Relaxed structures: PtSn

In PtSn, one Sn atom in 16 was replaced by Na, Zr or Hf. All runs used one cell of 32 atoms, in which the atoms and the lattice relaxed.

PtSn (P63/mmc), relaxed in r2SCAN+D3(BJ)-ATM:
{"group": "P6_3/mmc", "cell": {"a": 4.123, "c": 5.462}, "sites": [["Pt", "2a", 0, 0, 0], ["Sn", "2d", "1/3", "2/3", 0.75]]}

Na substituting for Sn in PtSn (P63/mmc), 1 in 16, relaxed in r2SCAN:
{"group": "P-6m2", "cell": {"a": 8.272, "c": 10.979}, "sites": [["Na", "1a", 0, 0, 0], ["Pt", "2h", "1/3", "2/3", 0.125], ["Pt", "2h", "1/3", "2/3", 0.3734], ["Pt", "6n", 0.33, 0.165, 0.3757], ["Pt", "6n", 0.3517, 0.1759, 0.1264], ["Sn", "1b", 0, 0, 0.5], ["Sn", "2i", "2/3", "1/3", 0.2623], ["Sn", "3j", 0.0009, 0.5004, 0], ["Sn", "3k", 0.0026, 0.5013, 0.5], ["Sn", "6n", 0.164, 0.328, 0.2442]]}

Na substituting for Sn in PtSn (P63/mmc), 1 in 16, relaxed in PBEsol:
{"group": "P-6m2", "cell": {"a": 8.247, "c": 10.907}, "sites": [["Na", "1a", 0, 0, 0], ["Pt", "2h", "1/3", "2/3", 0.1251], ["Pt", "2h", "1/3", "2/3", 0.3735], ["Pt", "6n", 0.3297, 0.1648, 0.3756], ["Pt", "6n", 0.352, 0.176, 0.1263], ["Sn", "1b", 0, 0, 0.5], ["Sn", "2i", "2/3", "1/3", 0.2624], ["Sn", "3j", 0.0013, 0.5006, 0], ["Sn", "3k", 0.0024, 0.5012, 0.5], ["Sn", "6n", 0.164, 0.3281, 0.2442]]}

Na substituting for Sn in PtSn (P63/mmc), 1 in 16, relaxed in r2SCAN+D3(BJ)-ATM:
{"group": "P-6m2", "cell": {"a": 8.242, "c": 10.952}, "sites": [["Na", "1a", 0, 0, 0], ["Pt", "2h", "1/3", "2/3", 0.1251], ["Pt", "2h", "1/3", "2/3", 0.3734], ["Pt", "6n", 0.33, 0.165, 0.3757], ["Pt", "6n", 0.3512, 0.1756, 0.1263], ["Sn", "1b", 0, 0, 0.5], ["Sn", "2i", "2/3", "1/3", 0.2621], ["Sn", "3j", 0.0011, 0.5005, 0], ["Sn", "3k", 0.0026, 0.5013, 0.5], ["Sn", "6n", 0.164, 0.328, 0.2442]]}

Na substituting for Sn in PtSn (P63/mmc), 1 in 16, relaxed in HSE06:
{"group": "P-6m2", "cell": {"a": 8.25, "c": 10.969}, "sites": [["Na", "1a", 0, 0, 0], ["Pt", "2h", "1/3", "2/3", 0.1248], ["Pt", "2h", "1/3", "2/3", 0.3736], ["Pt", "6n", 0.3296, 0.1648, 0.3758], ["Pt", "6n", 0.3524, 0.1762, 0.1268], ["Sn", "1b", 0, 0, 0.5], ["Sn", "2i", "2/3", "1/3", 0.2638], ["Sn", "3j", 0.0005, 0.5002, 0], ["Sn", "3k", 0.0022, 0.5011, 0.5], ["Sn", "6n", 0.1643, 0.3286, 0.2448]]}

Zr substituting for Sn in PtSn (P63/mmc), 1 in 16, relaxed in r2SCAN:
{"group": "P-6m2", "cell": {"a": 8.288, "c": 10.942}, "sites": [["Pt", "2h", "1/3", "2/3", 0.1258], ["Pt", "2h", "1/3", "2/3", 0.3736], ["Pt", "6n", 0.3309, 0.1655, 0.3754], ["Pt", "6n", 0.3352, 0.1676, 0.1238], ["Sn", "1b", 0, 0, 0.5], ["Sn", "2i", "2/3", "1/3", 0.2597], ["Sn", "3j", 0.0024, 0.5012, 0], ["Sn", "3k", 0.002, 0.501, 0.5], ["Sn", "6n", 0.1652, 0.3304, 0.2476], ["Zr", "1a", 0, 0, 0]]}

Zr substituting for Sn in PtSn (P63/mmc), 1 in 16, relaxed in PBEsol:
{"group": "P-6m2", "cell": {"a": 8.26, "c": 10.871}, "sites": [["Pt", "2h", "1/3", "2/3", 0.1257], ["Pt", "2h", "1/3", "2/3", 0.3738], ["Pt", "6n", 0.331, 0.1655, 0.3753], ["Pt", "6n", 0.3347, 0.1673, 0.1238], ["Sn", "1b", 0, 0, 0.5], ["Sn", "2i", "2/3", "1/3", 0.2587], ["Sn", "3j", 0.0022, 0.5011, 0], ["Sn", "3k", 0.0016, 0.5008, 0.5], ["Sn", "6n", 0.1654, 0.3307, 0.2478], ["Zr", "1a", 0, 0, 0]]}

Zr substituting for Sn in PtSn (P63/mmc), 1 in 16, relaxed in r2SCAN+D3(BJ)-ATM:
{"group": "P-6m2", "cell": {"a": 8.259, "c": 10.917}, "sites": [["Pt", "2h", "1/3", "2/3", 0.1258], ["Pt", "2h", "1/3", "2/3", 0.3737], ["Pt", "6n", 0.3309, 0.1655, 0.3754], ["Pt", "6n", 0.3355, 0.1678, 0.1239], ["Sn", "1b", 0, 0, 0.5], ["Sn", "2i", "2/3", "1/3", 0.2596], ["Sn", "3j", 0.0024, 0.5012, 0], ["Sn", "3k", 0.0019, 0.5009, 0.5], ["Sn", "6n", 0.1652, 0.3304, 0.2476], ["Zr", "1a", 0, 0, 0]]}

Zr substituting for Sn in PtSn (P63/mmc), 1 in 16, relaxed in HSE06:
{"group": "P-6m2", "cell": {"a": 8.265, "c": 10.923}, "sites": [["Pt", "2h", "1/3", "2/3", 0.1258], ["Pt", "2h", "1/3", "2/3", 0.3735], ["Pt", "6n", 0.3306, 0.1653, 0.3754], ["Pt", "6n", 0.3358, 0.1679, 0.1238], ["Sn", "1b", 0, 0, 0.5], ["Sn", "2i", "2/3", "1/3", 0.2605], ["Sn", "3j", 0.0028, 0.5014, 0], ["Sn", "3k", 0.0022, 0.5011, 0.5], ["Sn", "6n", 0.1651, 0.3302, 0.2477], ["Zr", "1a", 0, 0, 0]]}

Hf substituting for Sn in PtSn (P63/mmc), 1 in 16, relaxed in r2SCAN:
{"group": "P-6m2", "cell": {"a": 8.283, "c": 10.94}, "sites": [["Hf", "1a", 0, 0, 0], ["Pt", "2h", "1/3", "2/3", 0.1257], ["Pt", "2h", "1/3", "2/3", 0.3737], ["Pt", "6n", 0.3313, 0.1657, 0.3753], ["Pt", "6n", 0.3325, 0.1663, 0.1236], ["Sn", "1b", 0, 0, 0.5], ["Sn", "2i", "2/3", "1/3", 0.2584], ["Sn", "3j", 0.002, 0.501, 0], ["Sn", "3k", 0.0018, 0.5009, 0.5], ["Sn", "6n", 0.1653, 0.3307, 0.2479]]}

Hf substituting for Sn in PtSn (P63/mmc), 1 in 16, relaxed in PBEsol:
{"group": "P-6m2", "cell": {"a": 8.256, "c": 10.871}, "sites": [["Hf", "1a", 0, 0, 0], ["Pt", "2h", "1/3", "2/3", 0.1257], ["Pt", "2h", "1/3", "2/3", 0.3739], ["Pt", "6n", 0.3313, 0.1657, 0.3752], ["Pt", "6n", 0.3324, 0.1662, 0.1237], ["Sn", "1b", 0, 0, 0.5], ["Sn", "2i", "2/3", "1/3", 0.2575], ["Sn", "3j", 0.0018, 0.5009, 0], ["Sn", "3k", 0.0014, 0.5007, 0.5], ["Sn", "6n", 0.1656, 0.3311, 0.2482]]}

Hf substituting for Sn in PtSn (P63/mmc), 1 in 16, relaxed in r2SCAN+D3(BJ)-ATM:
{"group": "P-6m2", "cell": {"a": 8.255, "c": 10.915}, "sites": [["Hf", "1a", 0, 0, 0], ["Pt", "2h", "1/3", "2/3", 0.1257], ["Pt", "2h", "1/3", "2/3", 0.3738], ["Pt", "6n", 0.3313, 0.1657, 0.3753], ["Pt", "6n", 0.3329, 0.1664, 0.1236], ["Sn", "1b", 0, 0, 0.5], ["Sn", "2i", "2/3", "1/3", 0.2583], ["Sn", "3j", 0.002, 0.501, 0], ["Sn", "3k", 0.0017, 0.5008, 0.5], ["Sn", "6n", 0.1653, 0.3307, 0.248]]}

Hf substituting for Sn in PtSn (P63/mmc), 1 in 16, relaxed in HSE06:
{"group": "P-6m2", "cell": {"a": 8.262, "c": 10.923}, "sites": [["Hf", "1a", 0, 0, 0], ["Pt", "2h", "1/3", "2/3", 0.1258], ["Pt", "2h", "1/3", "2/3", 0.3736], ["Pt", "6n", 0.3309, 0.1654, 0.3753], ["Pt", "6n", 0.3339, 0.167, 0.1237], ["Sn", "1b", 0, 0, 0.5], ["Sn", "2i", "2/3", "1/3", 0.2595], ["Sn", "3j", 0.0024, 0.5012, 0], ["Sn", "3k", 0.002, 0.501, 0.5], ["Sn", "6n", 0.1653, 0.3305, 0.248]]}
